Relaxed structures: WSi2

The amount of S in WSi2 was varied, by putting it in place of one Si atom in cells of 27 and 9 atoms. In each cell the atoms and the lattice relaxed.

S substituting for Si in WSi2 (P6222), 5.56% S, relaxed in r2SCAN (our DFT code):
27
Lattice="0 7.9411 0 6.8779 -3.9706 -0.0206 2.3125 -3.9706 -6.657" pbc="T T T"
Si 6.895 -2.684 -6.669
Si 4.648 -1.278 -6.653
W 6.898 0.024 -6.668
W 8.061 -1.994 -4.491
Si 3.425 3.328 -4.458
Si 8.016 -4.643 -4.449
Si 5.787 -3.323 -4.445
W 3.46 -1.978 -4.415
Si 5.724 -0.647 -4.439
Si 8.04 0.633 -4.394
Si 3.487 0.652 -4.449
W 5.743 1.996 -4.449
W 5.73 -1.978 -2.263
Si 1.15 0.633 -2.284
Si 3.467 -0.647 -2.238
Si 5.704 0.652 -2.229
W 3.448 1.996 -2.228
Si 1.174 3.298 -2.228
Si 5.766 3.328 -2.22
Si 3.403 4.618 -2.232
W 1.129 5.947 -2.187
Si 4.542 -1.278 -0.025
W 2.292 0.024 -0.01
S 0 1.354 0
W 0 3.925 0
Si 2.295 5.257 -0.008
Si 0 6.61 0

S substituting for Si in WSi2 (P6222), 5.56% S, relaxed in PBEsol (our DFT code):
27
Lattice="0 7.93 0 6.8695 -3.965 -0.0212 2.3102 -3.965 -6.6498" pbc="T T T"
W 6.892 0.026 -6.657
Si 4.638 -1.284 -6.646
W 8.055 -1.994 -4.488
Si 3.425 3.323 -4.453
Si 8.009 -4.639 -4.442
Si 5.779 -3.318 -4.444
W 3.455 -1.976 -4.409
Si 5.719 -0.646 -4.437
Si 8.036 0.636 -4.399
Si 3.481 0.653 -4.443
W 5.734 1.993 -4.446
W 5.725 -1.976 -2.262
Si 1.143 0.636 -2.272
Si 3.461 -0.646 -2.234
Si 5.699 0.653 -2.228
W 3.446 1.993 -2.225
Si 1.171 3.291 -2.229
Si 5.754 3.323 -2.218
Si 3.401 4.612 -2.227
W 1.125 5.936 -2.183
Si 4.541 -1.284 -0.025
W 2.288 0.026 -0.014
Si 4.58 1.283 -0.014
S 0 1.365 0
W 0 3.907 0
Si 2.29 5.248 -0.007
Si 0 6.613 0

S substituting for Si in WSi2 (P6222), 5.56% S, relaxed in BEEF-vdW (VASP):
27
Lattice="0 7.9933 0 6.9254 -3.9967 -0.0197 2.3275 -3.9967 -6.6766" pbc="T T T"
Si 6.944 -2.707 -6.688
Si 4.675 -1.29 -6.67
W 6.942 0.023 -6.684
Si 8.069 -4.675 -4.46
Si 5.829 -3.348 -4.46
W 8.121 -2.011 -4.505
Si 5.758 -0.647 -4.455
Si 3.512 0.658 -4.461
W 5.78 2.011 -4.465
Si 3.447 3.352 -4.472
W 3.481 -1.991 -4.418
Si 8.1 0.636 -4.409
W 5.772 -1.991 -2.279
Si 1.153 0.636 -2.287
Si 3.495 -0.647 -2.242
Si 5.741 0.658 -2.235
W 3.473 2.011 -2.231
Si 1.184 3.318 -2.237
Si 5.806 3.352 -2.224
Si 3.424 4.645 -2.236
W 1.132 5.983 -2.191
Si 4.578 -1.29 -0.027
W 2.311 0.023 -0.012
S 0 1.374 0
W 0 3.944 0
Si 2.309 5.287 -0.008
Si 0 6.664 0

S substituting for Si in WSi2 (P6222), 5.56% S, relaxed in r2SCAN+SOC (our DFT code):
27
Lattice="0 7.9373 0 6.8756 -3.9687 -0.0199 2.311 -3.9687 -6.6582" pbc="T T T"
Si 6.892 -2.683 -6.67
Si 4.645 -1.278 -6.653
W 6.895 0.024 -6.668
W 8.058 -1.993 -4.492
Si 3.423 3.327 -4.458
Si 8.013 -4.641 -4.45
Si 5.784 -3.322 -4.446
W 3.458 -1.977 -4.413
Si 5.721 -0.646 -4.44
Si 8.038 0.633 -4.393
Si 3.484 0.653 -4.449
W 5.741 1.995 -4.45
W 5.729 -1.977 -2.265
Si 1.149 0.633 -2.285
Si 3.466 -0.646 -2.238
Si 5.702 0.653 -2.229
W 3.446 1.995 -2.228
Si 1.173 3.296 -2.228
Si 5.763 3.327 -2.22
Si 3.402 4.615 -2.232
W 1.128 5.944 -2.186
Si 4.542 -1.278 -0.025
W 2.291 0.024 -0.01
S 0 1.352 0
W 0 3.923 0
Si 2.295 5.254 -0.008
Si 0 6.607 0

S substituting for Si in WSi2 (P6222), 5.56% S, relaxed in HSE06 (VASP):
27
Lattice="0 7.9245 0 6.8644 -3.9623 -0.0183 2.3058 -3.9623 -6.6337" pbc="T T T"
Si 6.882 -2.685 -6.645
Si 4.632 -1.281 -6.63
W 6.886 0.03 -6.639
W 8.051 -1.997 -4.478
Si 7.998 -4.636 -4.426
Si 5.774 -3.318 -4.428
W 3.448 -1.972 -4.391
Si 5.708 -0.643 -4.425
Si 8.031 0.632 -4.384
Si 3.476 0.651 -4.431
W 5.726 1.993 -4.435
Si 3.417 3.323 -4.443
W 5.722 -1.972 -2.261
Si 1.139 0.632 -2.268
Si 3.463 -0.643 -2.227
Si 5.694 0.651 -2.221
W 3.444 1.993 -2.217
Si 1.172 3.289 -2.226
Si 5.753 3.323 -2.209
Si 3.396 4.606 -2.224
W 1.12 5.928 -2.174
Si 4.538 -1.281 -0.022
W 2.284 0.03 -0.013
S 0 1.371 0
W 0 3.898 0
Si 2.288 5.239 -0.007
Si 0 6.613 0

S substituting for Si in WSi2 (P6222), 16.7% S, relaxed in r2SCAN (our DFT code):
9
Lattice="4.528 0 -0.0319 -2.264 4.0659 0.0159 -0.0462 0 6.6924" pbc="T T T"
W 2.264 0.123 -0.016
S 0 1.171 0
Si 2.264 2.738 -0.016
W 1.128 2.081 2.221
Si -1.166 3.382 2.226
Si 3.398 0.653 2.298
Si 1.084 0.653 4.362
W -1.175 2.081 4.471
Si 1.12 3.382 4.466

S substituting for Si in WSi2 (P6222), 16.7% S, relaxed in PBEsol (our DFT code):
9
Lattice="4.5224 0 -0.039 -2.2612 4.0336 0.0195 -0.0567 0 6.6958" pbc="T T T"
W 2.261 0.103 -0.02
S 0 1.194 0
Si 2.261 2.711 -0.02
W 1.122 2.055 2.216
Si -1.167 3.356 2.231
Si 3.396 0.652 2.282
Si 1.07 0.652 4.374
W -1.179 2.055 4.479
Si 1.11 3.356 4.465

S substituting for Si in WSi2 (P6222), 16.7% S, relaxed in LDA (VASP):
9
Lattice="4.5094 0 -0.0399 -2.2547 4.018 0.0199 -0.058 0 6.6771" pbc="T T T"
W 2.255 0.102 -0.02
S 0 1.192 0
Si 2.255 2.699 -0.02
W 1.118 2.047 2.21
Si -1.163 3.343 2.225
Si 3.384 0.65 2.275
Si 1.067 0.65 4.362
W -1.176 2.047 4.467
Si 1.105 3.343 4.452

S substituting for Si in WSi2 (P6222), 16.7% S, relaxed in BEEF-vdW (VASP):
9
Lattice="4.5598 0 -0.0355 -2.2799 4.0787 0.0178 -0.0517 0 6.7236" pbc="T T T"
W 2.28 0.113 -0.018
S 0 1.196 0
Si 2.28 2.745 -0.018
W 1.134 2.084 2.232
Si -1.177 3.394 2.235
Si 3.425 0.652 2.304
Si 1.083 0.652 4.384
W -1.186 2.084 4.492
Si 1.126 3.394 4.489

S substituting for Si in WSi2 (P6222), 16.7% S, relaxed in r2SCAN+SOC (our DFT code):
9
Lattice="4.5262 0 -0.0319 -2.2631 4.0621 0.016 -0.0462 0 6.6978" pbc="T T T"
W 2.263 0.123 -0.016
S 0 1.169 0
Si 2.263 2.734 -0.016
W 1.129 2.079 2.223
Si -1.164 3.379 2.227
Si 3.397 0.653 2.3
Si 1.083 0.653 4.365
W -1.175 2.079 4.474
Si 1.118 3.379 4.47

S substituting for Si in WSi2 (P6222), 16.7% S, relaxed in HSE06 (our DFT code):
9
Lattice="4.51 0 -0.0368 -2.255 4.062 0.0184 -0.0534 0 6.6824" pbc="T T T"
W 2.255 0.131 -0.018
S 0 1.159 0
Si 2.255 2.727 -0.018
W 1.121 2.082 2.214
Si -1.165 3.38 2.222
Si 3.39 0.654 2.287
Si 1.067 0.654 4.359
W -1.174 2.082 4.468
Si 1.112 3.38 4.46
